Computed properties of Pb3Ge3STe5 (Pmmm)

Pb3Ge3STe5 was built from Pb3Sn3STe5 (Pmmm; itself made from PbSnTe2 by substitution) by replacing Sn by Ge.

Structure relaxed by r2SCAN in our DFT code. Relaxed separately: the machine-learned potential SevenNet-0.

Computing times, on virtual CPUs of a shared Intel Xeon (Granite Rapids) server
Method | k-points | One run
r2SCAN (our DFT code) | 7×5×2 | 3.2 min on 2 CPUs
r2SCAN (VASP) | 7×5×2 | not given
SevenNet-0 | n/a | under 1 s on 1 CPU
One run is the wall time to compute the 12-atom cell from scratch, at fixed geometry with those k-points, plus any analysis of its bands, orbitals and charges, which differs between methods.

A machine-learned potential finds that this structure, once disturbed, distorts and gains at least 73 meV per atom. The formation energy's elemental references include the S8 molecule.

data_Pb3Ge3STe5
_symmetry_space_group_name_H-M 'Pmmm'
_symmetry_Int_Tables_number 47
_cell_length_a 4.406
_cell_length_b 6.19
_cell_length_c 13.224
_cell_angle_alpha 90
_cell_angle_beta 90
_cell_angle_gamma 90
loop_
_atom_site_label
_atom_site_fract_x
_atom_site_fract_y
_atom_site_fract_z
S1 0 0.5 0.5
Ge1 0.5 0.5 0
Ge2 0.5 0.5 0.3495
Te1 0 0.5 0.1741
Te2 0.5 0 0
Te3 0.5 0 0.3346
Pb1 0 0 0.1671
Pb2 0 0 0.5

Property | Method and value
Formation energy (eV/atom) | r2SCAN gives −0.156, SevenNet-0 gives −0.194
Volume per atom (Å³) | r2SCAN gives 30.06, SevenNet-0 gives 30.56

It has no band gap in r2SCAN.

At 0 K, SevenNet-0 finds it unstable, with imaginary vibration at the zone centre (down to 150i cm⁻¹).